Crystal record: CuNb2Sb3 (P-4m2)

CuNb2Sb3 was modelled from CuZr2Sb3 (P-4m2) by replacing Zr by Nb.

How was it computed?
r2SCAN: meta-GGA DFT (our DFT code), gave the structure
HSE06: hybrid DFT (our DFT code), relaxed for itself
PBEsol: plane-wave DFT (our DFT code), relaxed for itself
PET-OMat-S: machine-learned potential, relaxed for itself

Computing times, on virtual CPUs of a shared AMD EPYC server
Method | k-points | One run
r2SCAN (our DFT code) | 9×9×4 | 56 s on 1 CPU
PBEsol (our DFT code) | 9×9×4 | 42 s on 1 CPU
MN12-L (VASP) | 9×9×4 | not given
LAK (VASP) | 9×9×4 | not given
HSE06 (our DFT code) | 7×7×3 | 87 s on 2 CPUs
PET-OMat-S | n/a | under 1 s on 1 CPU
One run is the wall time to compute the 6-atom cell from scratch, at fixed geometry with those k-points, plus any analysis of its bands, orbitals and charges, which differs between methods.

HSE06 tends to make a metal's bands too wide and its moments too large, so a GGA is often nearer to measurement. The density of states is a broadened average over interpolated bands, and can be 20% or more from the value at the Fermi level itself.

What does the calculation predict?
Property | Method and value
Formation energy (eV/atom) | r2SCAN gives −0.217, HSE06 gives −0.277, PBEsol gives −0.233, PET-OMat-S gives −0.164
Volume per atom (Å³) | r2SCAN gives 19.83, HSE06 gives 19.54, PBEsol gives 19.31, PET-OMat-S gives 20.14
Bulk modulus (GPa) | HSE06 gives 134, PBEsol gives 135, PET-OMat-S gives 111
Density of states at E_F (states/eV per atom) | r2SCAN gives 0.55, HSE06 gives 0.44, PBEsol gives 0.58
Shear modulus (GPa) | HSE06 gives 85, PBEsol gives 82, PET-OMat-S gives 61
Debye temperature from elasticity (K) | HSE06 gives 384, PBEsol gives 377, PET-OMat-S gives 327

It has no band gap in r2SCAN, and the states at the Fermi level are mainly Nb d. It has none in HSE06 either.

What is known of its stability?
At 0 K, r2SCAN finds no imaginary vibration at the zone centre.

Where are the atoms?
The crystal is tetragonal (P-4m2). Its primitive cell in extended XYZ format, in Å:
6
Lattice="3.7647 0 0 0 3.7647 0 0 0 8.3971" pbc="T T T"
Cu 0 0 0
Nb 0 1.882 2.177
Nb 1.882 0 6.22
Sb 1.882 1.882 0
Sb 0 1.882 5.186
Sb 1.882 0 3.211